Sr2MnTeO6 (C2/m)

Sr2MnTeO6 was built from Sr2MgTeO6 (C2/m) by replacing Mg by Zn, then replacing Zn by Mn.

The geometry is from PBEsol (GPAW, 800 eV cutoff) under symmetry constraints. Single-point runs followed with all-electron WC+U (FLEUR; U = 5 eV on Mn 3d (fully localised limit, J = 0)) and r2SCAN (VASP). Values from the machine-learned potential PET-OMat-S follow a separate relaxation.

Computing times, on virtual CPUs of a shared server
Method | k-points | One run
PBEsol (GPAW) | 5×5×5 | 5.4 min on 8 CPUs
WC+U (FLEUR) | 5×5×5 | not given
r2SCAN (VASP) | 5×5×5 | not given
PET-OMat-S | n/a | under 1 s on 1 CPU
One run is the wall time to compute the 10-atom cell from scratch, at fixed geometry with those k-points, plus any analysis of its bands, orbitals and charges, which differs between methods.

Spin-orbit coupling is left out of the properties listed below, though the crystal holds Te. The formation energy's elemental references include antiferromagnetic fcc Mn. The spins were started parallel, and another order may lie lower.

Monoclinic, C2/m (No. 12), with a = 9.781 Å, b = 5.641 Å, c = 5.712 Å, β = 125.4°
O 4i (0.261, 0, 0.695), 8j (0.464, 0.242, 0.202)
Mn 2c (0, 0, 1/2)
Sr 4i (0.250, 0, 0.245)
Te 2b (0, 1/2, 0)

Sr has 5 O at 2.51 to 2.63 Å; Mn has 6 O at 2.11 Å; Te has 6 O at 1.94 Å.

Property | Method and value
Band gap (eV) | PBEsol gives 0.00, WC+U gives 1.07, r2SCAN gives 0.55
Formation energy (eV/atom) | PBEsol gives −2.093
Spin moment per atom (μB) | PBEsol gives 0.50, WC+U gives 0.50, r2SCAN gives 0.50
Volume per atom (Å³) | PBEsol gives 12.84, PET-OMat-S gives 13.53
Bulk modulus (GPa) | PET-OMat-S gives 119

It has no band gap in PBEsol.

At 0 K, PET-OMat-S finds it unstable, with imaginary vibration in a supercell of 80 atoms (down to 57i cm⁻¹).